Relaxed structures: TaCo

The crystal structure of TaCo was changed from Pnma to CuPt type or Immm. The composition was held, and the atoms and the lattice relaxed within each structure's symmetry.

TaCo (Pnma), relaxed in r2SCAN:
{"group": "Pnma", "cell": {"a": 5.614, "b": 3.992, "c": 5.023}, "sites": [["Co", "4c", 0.048, 0.25, 0.6587], ["Ta", "4c", 0.1721, 0.25, 0.1392]]}

TaCo (Pnma), relaxed in PBEsol:
{"group": "Pnma", "cell": {"a": 5.618, "b": 3.968, "c": 4.988}, "sites": [["Co", "4c", 0.0475, 0.25, 0.657], ["Ta", "4c", 0.1723, 0.25, 0.1385]]}

TaCo (Pnma), relaxed in HSE06:
{"group": "Pnma", "cell": {"a": 5.558, "b": 4.005, "c": 5.027}, "sites": [["Co", "4c", 0.0474, 0.25, 0.6628], ["Ta", "4c", 0.1721, 0.25, 0.142]]}

TaCo (Pnma), relaxed in HISS:
{"group": "Pnma", "cell": {"a": 5.526, "b": 4.011, "c": 5.005}, "sites": [["Co", "4c", 0.0462, 0.25, 0.6666], ["Ta", "4c", 0.1728, 0.25, 0.1435]]}

TaCo (R-3m), spin-polarized, unstable to distortion according to a learned potential, relaxed in r2SCAN:
{"group": "R-3m", "cell": {"a": 2.888, "c": 12.398}, "sites": [["Co", "3b", 0, 0, 0.5], ["Ta", "3a", 0, 0, 0]]}

TaCo (R-3m), spin-polarized, unstable to distortion according to a learned potential, relaxed in PBEsol:
{"group": "R-3m", "cell": {"a": 2.839, "c": 12.276}, "sites": [["Co", "3b", 0, 0, 0.5], ["Ta", "3a", 0, 0, 0]]}

TaCo (R-3m), spin-polarized, unstable to distortion according to a learned potential, relaxed in HSE06 (doubtful):
{"group": "R-3m", "cell": {"a": 2.863, "c": 13.204}, "sites": [["Co", "3b", 0, 0, 0.5], ["Ta", "3a", 0, 0, 0]]}

TaCo (R-3m), spin-polarized, unstable to distortion according to a learned potential, relaxed in HISS (doubtful: it relaxed to a cell whose proportions differ from the given one's by over 8%):
{"group": "R-3m", "cell": {"a": 2.804, "c": 13.737}, "sites": [["Co", "3b", 0, 0, 0.5], ["Ta", "3a", 0, 0, 0]]}

TaCo (Immm), unstable to distortion according to a learned potential, relaxed in r2SCAN:
{"group": "Immm", "cell": {"a": 3.303, "b": 3.784, "c": 13.594}, "sites": [["Co", "2c", 0, 0, 0.5], ["Co", "4j", 0, 0.5, 0.3615], ["Ta", "2a", 0, 0, 0], ["Ta", "4j", 0, 0.5, 0.179]]}

TaCo (Immm), unstable to distortion according to a learned potential, relaxed in PBEsol:
{"group": "Immm", "cell": {"a": 3.298, "b": 3.763, "c": 13.528}, "sites": [["Co", "2c", 0, 0, 0.5], ["Co", "4j", 0, 0.5, 0.3613], ["Ta", "2a", 0, 0, 0], ["Ta", "4j", 0, 0.5, 0.1789]]}

TaCo (Immm), unstable to distortion according to a learned potential, relaxed in HSE06:
{"group": "Immm", "cell": {"a": 3.277, "b": 3.804, "c": 13.536}, "sites": [["Co", "2c", 0, 0, 0.5], ["Co", "4j", 0, 0.5, 0.362], ["Ta", "2a", 0, 0, 0], ["Ta", "4j", 0, 0.5, 0.1799]]}

TaCo (Immm), unstable to distortion according to a learned potential, relaxed in HISS:
{"group": "Immm", "cell": {"a": 3.238, "b": 3.818, "c": 13.509}, "sites": [["Co", "2c", 0, 0, 0.5], ["Co", "4j", 0, 0.5, 0.3624], ["Ta", "2a", 0, 0, 0], ["Ta", "4j", 0, 0.5, 0.18]]}
